Relaxed structures: CuAl3

The crystal structure of CuAl3 was changed from C2/m to Pm-3m or P4/mmm. The composition was held, and the atoms and the lattice relaxed within each structure's symmetry.

CuAl3 (C2/m), relaxed in r2SCAN (VASP):
{"group": "C2/m", "cell": {"a": 8.991, "b": 2.795, "c": 4.753, "beta": 100.96}, "sites": [["Al", "2b", 0, 0.5, 0], ["Al", "4i", 0.2414, 0.5, 0.7419], ["Cu", "2c", 0, 0, 0.5]]}

CuAl3 (C2/m), relaxed in LAK (VASP):
{"group": "C2/m", "cell": {"a": 9.031, "b": 2.807, "c": 4.771, "beta": 100.35}, "sites": [["Al", "2b", 0, 0.5, 0], ["Al", "4i", 0.2437, 0.5, 0.7439], ["Cu", "2c", 0, 0, 0.5]]}

CuAl3 (P4/mmm), relaxed in LAK (VASP):
{"group": "P4/mmm", "cell": {"a": 2.771, "c": 7.699}, "sites": [["Al", "1b", 0, 0, 0.5], ["Al", "2h", 0.5, 0.5, 0.2263], ["Cu", "1a", 0, 0, 0]]}
